Relaxed structures: Au5Sn

The amount of Cu in Au5Sn was varied, by putting it in place of one Au atom (next to 9 Au and 3 Sn) in cells of 24 and 6 atoms. In each cell the atoms and the lattice relaxed.

Cu substituting for Au (next to 9 Au and 3 Sn) in Au5Sn (R32), 5% Cu, relaxed in r2SCAN (VASP):
{"group": "R3", "cell": {"a": 10.173, "c": 14.611}, "sites": [["Au", "3a", 0, 0, 0.6683], ["Au", "9b", 0.0008, 0.1655, 0.1707], ["Au", "9b", 0.0029, 0.1698, 0.8335], ["Au", "9b", 0.0031, 0.1637, 0.4961], ["Au", "9b", 0.0036, 0.6701, 0.8334], ["Au", "9b", 0.167, 0.3374, 0.6636], ["Au", "9b", 0.17, 0.8241, 0.0034], ["Cu", "3a", 0, 0, 0.3278], ["Sn", "3a", 0, 0, 0.0018], ["Sn", "9b", 0.1654, 0.3344, 0.3333]]}

Cu substituting for Au (next to 9 Au and 3 Sn) in Au5Sn (R32), 5% Cu, relaxed in PBE (VASP):
{"group": "R3", "cell": {"a": 10.268, "c": 14.709}, "sites": [["Au", "3a", 0, 0, 0.6692], ["Au", "9b", 0.0025, 0.1631, 0.4963], ["Au", "9b", 0.0037, 0.1707, 0.8334], ["Au", "9b", 0.0041, 0.6706, 0.8332], ["Au", "9b", 0.1654, 0.0004, 0.1707], ["Au", "9b", 0.1666, 0.3363, 0.6628], ["Au", "9b", 0.1695, 0.8257, 0.004], ["Cu", "3a", 0, 0, 0.3286], ["Sn", "3a", 0, 0, 0.0015], ["Sn", "9b", 0.1656, 0.3339, 0.3331]]}

Cu substituting for Au (next to 9 Au and 3 Sn) in Au5Sn (R32), 5% Cu, relaxed in AM05 (SIESTA):
{"group": "R3", "cell": {"a": 10.167, "c": 14.423}, "sites": [["Au", "3a", 0, 0, 0.6695], ["Au", "9b", 0.0004, 0.6626, 0.5], ["Au", "9b", 0.0024, 0.1624, 0.497], ["Au", "9b", 0.0042, 0.1713, 0.8335], ["Au", "9b", 0.1663, 0.3354, 0.6631], ["Au", "9b", 0.1665, 0.0018, 0.1698], ["Au", "9b", 0.169, 0.8275, 0.0042], ["Cu", "3a", 0, 0, 0.3286], ["Sn", "3a", 0, 0, 0.0009], ["Sn", "9b", 0.0006, 0.4995, 0.9993]]}

Cu substituting for Au (next to 9 Au and 3 Sn) in Au5Sn (R32), 20% Cu, relaxed in r2SCAN (VASP):
6
Lattice="-5.0328 0 0 -2.5164 -4.3585 0 2.5164 1.4528 4.7773" pbc="T T T"
Cu -5.033 -2.906 0.062
Au -1.665 -2.865 2.385
Au -4.165 -1.484 2.385
Au -1.719 -0.01 2.385
Au 0 0 4.737
Sn -5.033 -2.906 4.767

Cu substituting for Au (next to 9 Au and 3 Sn) in Au5Sn (R32), 20% Cu, relaxed in PBE (VASP):
6
Lattice="-5.0814 0 0 -2.5407 -4.4006 0 2.5407 1.4669 4.8165" pbc="T T T"
Cu -5.081 -2.934 0.067
Au -1.682 -2.887 2.404
Au -4.199 -1.5 2.404
Au -1.74 -0.014 2.404
Sn -5.081 -2.934 4.815
Au 0 0 4.764

Cu substituting for Au (next to 9 Au and 3 Sn) in Au5Sn (R32), 20% Cu, relaxed in AM05 (SIESTA):
6
Lattice="-5.0214 0 0 -2.5107 -4.3487 0 2.5107 1.4496 4.7367" pbc="T T T"
Sn 0 0 0.01
Cu -5.021 -2.899 0.059
Au -1.664 -2.847 2.365
Au -4.145 -1.484 2.365
Au -1.723 -0.018 2.365
Au 0 0 4.678
